Relaxed structures: IrAl3

In IrAl3, every Ir atom was replaced by Cu, Ru or Rh. Each began in the structure of IrAl3, and the atoms and the lattice relaxed within its symmetry.

IrAl3 (Pm-3n), relaxed in r2SCAN (our DFT code):
{"group": "Pm-3n", "cell": {"a": 4.864}, "sites": [["Al", "6c", 0, 0.5, 0.25], ["Ir", "2a", 0, 0, 0]]}

IrAl3 (Pm-3n), relaxed in PBEsol (our DFT code):
{"group": "Pm-3n", "cell": {"a": 4.864}, "sites": [["Al", "6c", 0, 0.5, 0.25], ["Ir", "2a", 0, 0, 0]]}

IrAl3 (Pm-3n), relaxed in rVV10 (VASP):
{"group": "Pm-3n", "cell": {"a": 4.923}, "sites": [["Al", "6c", 0, 0.5, 0.25], ["Ir", "2a", 0, 0, 0]]}

IrAl3 (Pm-3n), relaxed in SCAN (VASP):
{"group": "Pm-3n", "cell": {"a": 4.833}, "sites": [["Al", "6c", 0, 0.5, 0.25], ["Ir", "2a", 0, 0, 0]]}

IrAl3 (Pm-3n), relaxed in TM (VASP):
{"group": "Pm-3n", "cell": {"a": 4.849}, "sites": [["Al", "6c", 0, 0.5, 0.25], ["Ir", "2a", 0, 0, 0]]}

CuAl3 (Pm-3n), relaxed in rVV10 (VASP):
{"group": "Pm-3n", "cell": {"a": 4.978}, "sites": [["Al", "6c", 0, 0.5, 0.25], ["Cu", "2a", 0, 0, 0]]}

CuAl3 (Pm-3n), relaxed in SCAN (VASP):
{"group": "Pm-3n", "cell": {"a": 4.909}, "sites": [["Al", "6c", 0, 0.5, 0.25], ["Cu", "2a", 0, 0, 0]]}

CuAl3 (Pm-3n), relaxed in TM (VASP):
{"group": "Pm-3n", "cell": {"a": 4.899}, "sites": [["Al", "6c", 0, 0.5, 0.25], ["Cu", "2a", 0, 0, 0]]}

RuAl3 (Pm-3n), relaxed in rVV10 (VASP):
{"group": "Pm-3n", "cell": {"a": 4.919}, "sites": [["Al", "6c", 0, 0.5, 0.25], ["Ru", "2a", 0, 0, 0]]}

RuAl3 (Pm-3n), relaxed in SCAN (VASP):
{"group": "Pm-3n", "cell": {"a": 4.849}, "sites": [["Al", "6c", 0, 0.5, 0.25], ["Ru", "2a", 0, 0, 0]]}

RuAl3 (Pm-3n), relaxed in TM (VASP):
{"group": "Pm-3n", "cell": {"a": 4.859}, "sites": [["Al", "6c", 0, 0.5, 0.25], ["Ru", "2a", 0, 0, 0]]}

RhAl3 (Pm-3n), relaxed in rVV10 (VASP):
{"group": "Pm-3n", "cell": {"a": 4.926}, "sites": [["Al", "6c", 0, 0.5, 0.25], ["Rh", "2a", 0, 0, 0]]}

RhAl3 (Pm-3n), relaxed in SCAN (VASP):
{"group": "Pm-3n", "cell": {"a": 4.851}, "sites": [["Al", "6c", 0, 0.5, 0.25], ["Rh", "2a", 0, 0, 0]]}

RhAl3 (Pm-3n), relaxed in TM (VASP):
{"group": "Pm-3n", "cell": {"a": 4.862}, "sites": [["Al", "6c", 0, 0.5, 0.25], ["Rh", "2a", 0, 0, 0]]}
